Relaxed structures: Sr2Zn4InAl3

One point defect at a time was put into Sr2Zn4InAl3: Al vacancy (4-fold site); Al-on-Zn antisite (site 1 of 3); Al interstitial. The perfect cell has 30 atoms. Its lattice was held, and the atoms relaxed.

Sr2Zn4InAl3 (P-4m2), relaxed in r2SCAN:
{"group": "P-4m2", "cell": {"a": 4.374, "c": 11.19}, "sites": [["Al", "1d", 0, 0, 0.5], ["Al", "2g", 0, 0.5, 0.1255], ["In", "1c", 0.5, 0.5, 0.5], ["Sr", "2g", 0, 0.5, 0.7583], ["Zn", "1a", 0, 0, 0], ["Zn", "1b", 0.5, 0.5, 0], ["Zn", "2g", 0, 0.5, 0.3544]]}

Sr2Zn4InAl3 (P-4m2), relaxed in PBEsol:
{"group": "P-4m2", "cell": {"a": 4.336, "c": 11.111}, "sites": [["Al", "1d", 0, 0, 0.5], ["Al", "2g", 0, 0.5, 0.1261], ["In", "1c", 0.5, 0.5, 0.5], ["Sr", "2g", 0, 0.5, 0.7581], ["Zn", "1a", 0, 0, 0], ["Zn", "1b", 0.5, 0.5, 0], ["Zn", "2g", 0, 0.5, 0.354]]}

Sr2Zn4InAl3 (P-4m2), relaxed in r2SCAN+SOC:
{"group": "P-4m2", "cell": {"a": 4.372, "c": 11.197}, "sites": [["Al", "1d", 0, 0, 0.5], ["Al", "2g", 0, 0.5, 0.1255], ["In", "1c", 0.5, 0.5, 0.5], ["Sr", "2g", 0, 0.5, 0.7582], ["Zn", "1a", 0, 0, 0], ["Zn", "1b", 0.5, 0.5, 0], ["Zn", "2g", 0, 0.5, 0.3545]]}

A neutral Al vacancy (4-fold site) in Sr2Zn4InAl3 (P-4m2), 30-atom cell, relaxed in r2SCAN:
{"group": "C222", "cell": {"a": 6.186, "b": 18.559, "c": 11.19}, "sites": [["Al", "4h", 0, 0.329, 0.5], ["Al", "4k", 0.25, 0.25, 0.1219], ["Al", "8l", 0.2491, 0.0824, 0.8725], ["In", "2c", 0, 0.5, 0.5], ["In", "4h", 0, 0.1667, 0.5], ["Sr", "4k", 0.25, 0.25, 0.7613], ["Sr", "8l", 0.2471, 0.083, 0.2453], ["Zn", "2a", 0, 0, 0], ["Zn", "2b", 0, 0.5, 0], ["Zn", "4g", 0, 0.1644, 0], ["Zn", "4g", 0, 0.3361, 0], ["Zn", "4k", 0.25, 0.25, 0.3517], ["Zn", "8l", 0.2341, 0.4117, 0.6434]]}

A neutral Al vacancy (4-fold site) in Sr2Zn4InAl3 (P-4m2), 30-atom cell, relaxed in PBEsol:
{"group": "C222", "cell": {"a": 6.131, "b": 18.394, "c": 11.111}, "sites": [["Al", "4h", 0, 0.3291, 0.5], ["Al", "4k", 0.25, 0.25, 0.1227], ["Al", "8l", 0.249, 0.0824, 0.872], ["In", "2c", 0, 0.5, 0.5], ["In", "4h", 0, 0.166, 0.5], ["Sr", "4k", 0.25, 0.25, 0.7609], ["Sr", "8l", 0.2478, 0.0832, 0.2449], ["Zn", "2a", 0, 0, 0], ["Zn", "2b", 0, 0.5, 0], ["Zn", "4g", 0, 0.1645, 0], ["Zn", "4g", 0, 0.3359, 0], ["Zn", "4k", 0.25, 0.25, 0.3517], ["Zn", "8l", 0.2358, 0.4124, 0.6438]]}

A neutral Al-on-Zn antisite (site 1 of 3) in Sr2Zn4InAl3 (P-4m2), 30-atom cell, relaxed in r2SCAN:
{"group": "C222", "cell": {"a": 6.186, "b": 18.559, "c": 11.19}, "sites": [["Al", "2a", 0, 0, 0], ["Al", "2d", 0, 0, 0.5], ["Al", "4h", 0, 0.3329, 0.5], ["Al", "4k", 0.25, 0.25, 0.1245], ["Al", "8l", 0.2442, 0.4153, 0.8705], ["In", "2c", 0, 0.5, 0.5], ["In", "4h", 0, 0.1673, 0.5], ["Sr", "4k", 0.25, 0.25, 0.758], ["Sr", "8l", 0.2484, 0.0833, 0.2435], ["Zn", "2b", 0, 0.5, 0], ["Zn", "4g", 0, 0.165, 0], ["Zn", "4g", 0, 0.3337, 0], ["Zn", "4k", 0.25, 0.25, 0.3537], ["Zn", "8l", 0.2496, 0.4164, 0.6434]]}

A neutral Al-on-Zn antisite (site 1 of 3) in Sr2Zn4InAl3 (P-4m2), 30-atom cell, relaxed in PBEsol:
{"group": "C222", "cell": {"a": 6.131, "b": 18.394, "c": 11.111}, "sites": [["Al", "2a", 0, 0, 0], ["Al", "2d", 0, 0, 0.5], ["Al", "4h", 0, 0.3329, 0.5], ["Al", "4k", 0.25, 0.25, 0.1254], ["Al", "8l", 0.2432, 0.4151, 0.8697], ["In", "2c", 0, 0.5, 0.5], ["In", "4h", 0, 0.1673, 0.5], ["Sr", "4k", 0.25, 0.25, 0.7576], ["Sr", "8l", 0.248, 0.0832, 0.2437], ["Zn", "2b", 0, 0.5, 0], ["Zn", "4g", 0, 0.165, 0], ["Zn", "4g", 0, 0.3334, 0], ["Zn", "4k", 0.25, 0.25, 0.3533], ["Zn", "8l", 0.2496, 0.4164, 0.6436]]}

A neutral Al interstitial in Sr2Zn4InAl3 (P-4m2), 30-atom cell, relaxed in r2SCAN:
31
Lattice="4.3745 4.3745 0 -8.7489 4.3745 0 0 0 11.1902" pbc="T T T"
Zn -2.162 2.036 0.128
Al -6.347 6.447 0.069
Zn -2.225 6.496 0.128
Al -6.436 4.234 1.54
Al 2.624 4.308 1.682
Al -2.459 4.175 1.765
Sr 0.169 2.177 2.754
Sr -0.004 6.27 2.76
Sr -4.289 6.443 2.899
Zn -6.481 4.246 4.036
Zn 2.305 4.242 4.116
Zn -2.135 4.205 4.174
Al -4.354 4.197 5.637
Al 0.094 4.221 5.634
In -6.49 6.403 5.644
In -2.103 6.46 5.629
Al -4.255 8.645 5.649
In -2.106 2.011 5.657
Zn -4.292 6.427 7.203
Zn 0.099 2.074 7.28
Zn 0.048 6.368 7.265
Sr -2.222 4.192 8.198
Sr 2.36 4.242 8.346
Sr -6.472 4.247 8.507
Al -4.231 6.398 9.718
Al 0.055 2.129 9.842
Al 0.008 6.327 9.819
Zn -1.232 4.271 10.931
Zn 1.044 4.243 11.082
Zn -4.31 4.2 11.174
Zn -4.193 8.586 11.188

A neutral Al interstitial in Sr2Zn4InAl3 (P-4m2), 30-atom cell, relaxed in PBEsol:
31
Lattice="4.3356 4.3356 0 -8.6712 4.3356 0 0 0 11.1111" pbc="T T T"
Al -6.301 6.404 0.049
Zn -2.178 1.995 0.135
Zn -2.156 6.508 0.157
Al -6.355 4.239 1.556
Al 2.616 4.273 1.65
Al -2.374 4.145 1.777
Sr 0.18 2.15 2.742
Sr 0.02 6.232 2.757
Sr -4.231 6.394 2.865
Zn -6.422 4.225 4.015
Zn 2.298 4.19 4.065
Zn -2.092 4.167 4.169
In -2.073 1.964 5.609
Al -4.316 4.169 5.585
Al 0.121 4.172 5.593
In -6.422 6.357 5.619
In -2.086 6.416 5.582
Al -4.218 8.565 5.618
Zn 0.1 2.041 7.242
Zn 0.054 6.307 7.195
Zn -4.247 6.379 7.167
Sr -2.198 4.145 8.041
Sr 2.323 4.192 8.347
Sr -6.405 4.217 8.442
Al -4.151 6.306 9.66
Al 0.002 6.261 9.716
Al 0.015 2.101 9.776
Zn -1.386 4.253 10.737
Zn -4.255 4.121 11.11
Zn 0.886 4.194 11.103
Zn -4.12 8.498 11.102

A neutral Al interstitial in Sr2Zn4InAl3 (P-4m2), 30-atom cell, relaxed in r2SCAN+SOC:
31
Lattice="4.3717 4.3717 0 -8.7434 4.3717 0 0 0 11.1969" pbc="T T T"
Zn -2.162 2.034 0.129
Al -6.344 6.442 0.07
Zn -2.22 6.496 0.129
Al -6.431 4.232 1.543
Al 2.619 4.304 1.683
Al -2.454 4.174 1.766
Sr 0.169 2.174 2.756
Sr -0.003 6.267 2.763
Sr -4.285 6.439 2.901
Zn -6.477 4.244 4.04
Zn 2.304 4.239 4.118
Zn -2.134 4.203 4.176
Al -4.351 4.195 5.641
Al 0.095 4.218 5.637
In -6.485 6.399 5.648
In -2.102 6.456 5.632
In -2.104 2.009 5.659
Al -4.252 8.639 5.653
Zn -4.289 6.423 7.21
Zn 0.1 2.071 7.284
Zn 0.049 6.364 7.267
Sr -2.22 4.189 8.2
Sr 2.358 4.239 8.351
Sr -6.468 4.245 8.511
Al -4.227 6.393 9.725
Al 0.053 2.128 9.847
Al 0.008 6.323 9.823
Zn -1.237 4.27 10.934
Zn 1.039 4.24 11.089
Zn -4.308 4.196 11.181
Zn -4.19 8.581 11.196
